Relaxed structures: GeSi5N8

In GeSi5N8, every Ge atom was replaced by Zr or Hf. Each began in the structure of GeSi5N8, and the atoms and the lattice relaxed within its symmetry.

HfSi5N8 (Pm), held on the lattice of GeSi5N8, relaxed in PBE (VASP):
{"group": "Pm", "cell": {"a": 7.715, "b": 2.955, "c": 7.742, "beta": 119.74}, "sites": [["Hf", "1b", 0.7675, 0.5, 0.1706], ["N", "1a", 0.3263, 0, 0.2953], ["N", "1a", 0.331, 0, 0.6693], ["N", "1a", 0.6843, 0, 0.9905], ["N", "1a", 0.9719, 0, 0.6814], ["N", "1b", 0.0613, 0.5, 0.3503], ["N", "1b", 0.3085, 0.5, 0.9751], ["N", "1b", 0.658, 0.5, 0.6869], ["N", "1b", 0.658, 0.5, 0.3537], ["Si", "1a", 0.1884, 0, 0.4152], ["Si", "1a", 0.2348, 0, 0.8297], ["Si", "1a", 0.5802, 0, 0.7438], ["Si", "1b", 0.4032, 0.5, 0.2354], ["Si", "1b", 0.8267, 0.5, 0.603]]}
